Relaxed structures: Pt2CdSn

Films of Pt2CdSn with (11-20) faces were cut to different thicknesses. Each has the bulk's composition, and bare surfaces. The in-plane lattice was held at the bulk's, and all atoms relaxed.

Pt2CdSn (P-6m2), relaxed in LDA (SIESTA):
{"group": "P-6m2", "cell": {"a": 4.053, "c": 5.471}, "sites": [["Cd", "1f", "2/3", "1/3", 0.5], ["Pt", "2g", 0, 0, 0.2502], ["Sn", "1c", "1/3", "2/3", 0]]}

The (11-20) surface of Pt2CdSn (P-6m2), 4.1 Å film, relaxed in PBE (VASP):
8
Lattice="5.6044 0 0 0 7.1789 0 0 0 15.0724" pbc="T T F"
Sn 0 1.267 6.624
Pt 1.383 3.59 6.552
Pt 4.221 3.59 6.552
Cd 2.802 5.911 6.592
Sn 0 4.856 8.448
Pt 1.383 0.001 8.521
Pt 4.221 0.001 8.521
Cd 2.802 2.321 8.48

The (11-20) surface of Pt2CdSn (P-6m2), 4.1 Å film, relaxed in LDA (SIESTA):
8
Lattice="5.4717 0 0 0 7.0201 0 0 0 15.0724" pbc="T T F"
Pt 1.334 3.538 6.502
Pt 4.137 3.538 6.502
Sn 0 1.184 6.601
Cd 2.736 5.78 6.733
Cd 2.736 2.27 8.339
Sn 0 4.695 8.471
Pt 1.334 0.028 8.57
Pt 4.137 0.028 8.57

The (11-20) surface of Pt2CdSn (P-6m2), 6.2 Å film, relaxed in PBE (VASP):
12
Lattice="5.6044 0 0 0 7.1789 0 0 0 17.1448" pbc="T T F"
Pt 1.399 3.59 6.548
Pt 4.205 3.59 6.548
Cd 2.802 5.941 6.516
Sn 0 1.299 6.614
Cd 2.802 2.383 8.572
Sn 0 4.715 8.572
Pt 1.403 7.157 8.572
Pt 4.201 7.157 8.572
Sn 0 1.299 10.531
Pt 1.399 3.59 10.597
Pt 4.205 3.59 10.597
Cd 2.802 5.941 10.629

The (11-20) surface of Pt2CdSn (P-6m2), 6.2 Å film, relaxed in LDA (SIESTA):
12
Lattice="5.4717 0 0 0 7.0201 0 0 0 17.1448" pbc="T T F"
Sn 0 1.234 6.603
Pt 1.37 3.511 6.574
Pt 4.101 3.511 6.574
Cd 2.736 5.803 6.603
Pt 1.374 0.003 8.572
Pt 4.098 0.003 8.572
Cd 2.736 2.36 8.572
Sn 0 4.615 8.572
Sn 0 1.234 10.541
Cd 2.736 5.803 10.542
Pt 1.37 3.511 10.571
Pt 4.101 3.511 10.571

The (11-20) surface of Pt2CdSn (P-6m2), 8.3 Å film, relaxed in PBE (VASP):
16
Lattice="5.6044 0 0 0 7.1789 0 0 0 19.2172" pbc="T T F"
Pt 1.403 3.587 6.534
Pt 4.201 3.587 6.534
Cd 2.802 5.939 6.529
Sn 0 1.309 6.617
Sn 0 4.739 8.535
Cd 2.802 2.395 8.564
Pt 1.393 7.169 8.56
Pt 4.212 7.169 8.56
Sn 0 1.15 10.682
Pt 1.393 3.579 10.657
Pt 4.212 3.579 10.657
Cd 2.802 5.985 10.653
Sn 0 4.898 12.6
Cd 2.802 2.35 12.688
Pt 1.403 7.177 12.683
Pt 4.201 7.177 12.683

The (11-20) surface of Pt2CdSn (P-6m2), 8.3 Å film, relaxed in LDA (SIESTA):
16
Lattice="5.4717 0 0 0 7.0201 0 0 0 19.2172" pbc="T T F"
Pt 1.37 3.502 6.554
Pt 4.102 3.502 6.554
Sn 0 1.231 6.655
Cd 2.736 5.79 6.673
Cd 2.736 2.365 8.549
Sn 0 4.649 8.528
Pt 1.37 0.01 8.619
Pt 4.102 0.01 8.619
Pt 1.37 3.52 10.598
Pt 4.102 3.52 10.598
Sn 0 1.139 10.689
Cd 2.736 5.875 10.668
Cd 2.736 2.28 12.544
Sn 0 4.741 12.563
Pt 1.37 7.012 12.663
Pt 4.102 7.012 12.663
